Cr2PAs (Pmn21)

The starting structure is that of MnP (Pnma), with Mn replaced by Cr and half of the P replaced by As in one ordered arrangement.

The geometry is from PBEsol (GPAW, 550 eV cutoff) under symmetry constraints. Values from the machine-learned potential PET-OMat-S follow a separate relaxation.

Computing times, on virtual CPUs of a shared server
Method | k-points | One run
PBEsol (GPAW) | 12×7×7 | 2.1 min on 6 CPUs
PET-OMat-S | n/a | under 1 s on 1 CPU
One run is the wall time to compute the 8-atom cell from scratch, at fixed geometry with those k-points, plus any analysis of its bands, orbitals and charges, which differs between methods.

The density of states is a broadened average over interpolated bands, and can be 20% or more from the value at the Fermi level itself. The properties listed below are for a state with no moment on Cr. The formation energy's elemental references include orthorhombic P.

Formation energy (eV/atom): PET-OMat-S gives −0.343
Volume per atom (Å³): PBEsol gives 12.72, PET-OMat-S gives 13.35
Bulk modulus (GPa): PET-OMat-S gives 106
Density of states at E_F (states/eV per atom): PBEsol gives 0.91
Shear modulus (GPa): PET-OMat-S gives 97
Debye temperature from elasticity (K): PET-OMat-S gives 532
Highest phonon at Γ (cm⁻¹): PET-OMat-S gives 397

It has no band gap in PBEsol, and the states at the Fermi level are mainly Cr d.

At 0 K, PBEsol in the program VASP finds no imaginary vibration at the zone centre.

The crystal is orthorhombic (Pmn21). Its primitive cell in POSCAR format:
Cr2PAs
1.0
3.1113 0 0
0 5.4626 0
0 0 5.9855
P Cr As
2 4 2
Direct
0 0.4363 0.0675
0.5 0.5637 0.5675
0.5 0.2566 0.311
0 0.2741 0.6884
0.5 0.7259 0.1884
0 0.7434 0.811
0.5 0.0612 0.9331
0 0.9388 0.4331